Computed properties of Hf2NbNiSi4 (Pm)

Hf2NbNiSi4 was modelled from Hf2TiNiSi4 (Pm; itself made from TiSi by substitution) by replacing Ti by Nb.

Structure relaxed by PBE in the program VASP. Relaxed separately: the machine-learned potential MACE-MPA-0 and r2SCAN+rVV10 (VASP).

Computing times, on virtual CPUs of a shared server
Method | k-points | One run
PBE (VASP) | 8×10×6 | 2.1 min on 4 CPUs
r2SCAN+rVV10 (VASP) | 8×10×6 | 9.3 min on 16 CPUs
MACE-MPA-0 | n/a | under 1 s on 1 CPU
One run is the wall time to compute the 8-atom cell from scratch, at fixed geometry with those k-points, plus any analysis of its bands, orbitals and charges, which differs between methods.

The density of states is a broadened average over interpolated bands, and can be 20% or more from the value at the Fermi level itself. The properties listed below are for a state with no moment on Ni.

Method | Formation energy (eV/atom) | Volume per atom (Å³) | Bulk modulus (GPa) | Density of states at E_F (states/eV per atom)
PBE | −0.539 | 15.66 | n/a | 0.44
MACE-MPA-0 | −0.567 | 15.44 | 164 | n/a
r2SCAN+rVV10 | n/a | 15.34 | n/a | 0.40

It has no band gap in PBE, and the states at the Fermi level are mainly Hf d, Nb d and Ni d.

At 0 K, MACE-MPA-0 finds no imaginary vibration in a supercell of 64 atoms.

The crystal is monoclinic (Pm). Its primitive cell in POSCAR format:
Hf2NbNiSi4
1.0
5.0951 0 -0.4271
0 3.7538 0
-0.5287 0 6.594
Si Nb Ni Hf
4 1 1 2
Direct
0.9128 0.5 0.5742
0.2048 0 0.5218
0.289 0 0.9457
0.5872 0.5 0.0191
0.7918 0 0.8212
0.4568 0.5 0.5933
0.6451 0 0.3215
0.1125 0.5 0.2032